In3Ga2Sb5 (R3m)

The starting structure is that of InSb (F-43m), with 2/5 of the In replaced by Ga in one ordered arrangement.

VASP relaxed the cell in PBEsol, with PBE PAW potentials (Ga_d, In_d, Sb), a 450 eV cutoff, Gaussian smearing of 0.1 eV. A copy was also relaxed with the machine-learned potential MACE-MPA-0.

Computing times, on virtual CPUs of a shared server
Method | k-points | One run
PBEsol (VASP) | 9×9×9 | 4.2 min on 4 CPUs
MACE-MPA-0 | n/a | under 1 s on 1 CPU
One run is the wall time to compute the 10-atom cell from scratch, at fixed geometry with those k-points, plus any analysis of its bands, orbitals and charges, which differs between methods.

The density of states is a broadened average over interpolated bands, and can be 20% or more from the value at the Fermi level itself. The orbitals' densities at the program's own Fermi level add up to more than the PBEsol density of states. Two such values in three are over 10% too low, and some by half.

data_In3Ga2Sb5
_symmetry_space_group_name_H-M 'R3m'
_symmetry_Int_Tables_number 160
_cell_length_a 4.497
_cell_length_b 4.497
_cell_length_c 55.193
_cell_angle_alpha 90
_cell_angle_beta 90
_cell_angle_gamma 120
loop_
_atom_site_label
_atom_site_fract_x
_atom_site_fract_y
_atom_site_fract_z
Ga1 0 0 0.5995
Ga2 0 0 0.8008
In1 0 0 0.9984
In2 0 0 0.1998
In3 0 0 0.4011
Sb1 0 0 0.9473
Sb2 0 0 0.5515
Sb3 0 0 0.1487
Sb4 0 0 0.7528
Sb5 0 0 0.3502

Property | PBEsol | MACE-MPA-0
Formation energy (eV/atom) | −0.074 | −0.122
Volume per atom (Å³) | 32.22 | 33.59
Bulk modulus (GPa) | n/a | 44
Density of states at E_F (states/eV per atom) | 0.03 | n/a

It has no band gap in PBEsol.

At 0 K, MACE-MPA-0 finds no imaginary vibration in a supercell of 40 atoms.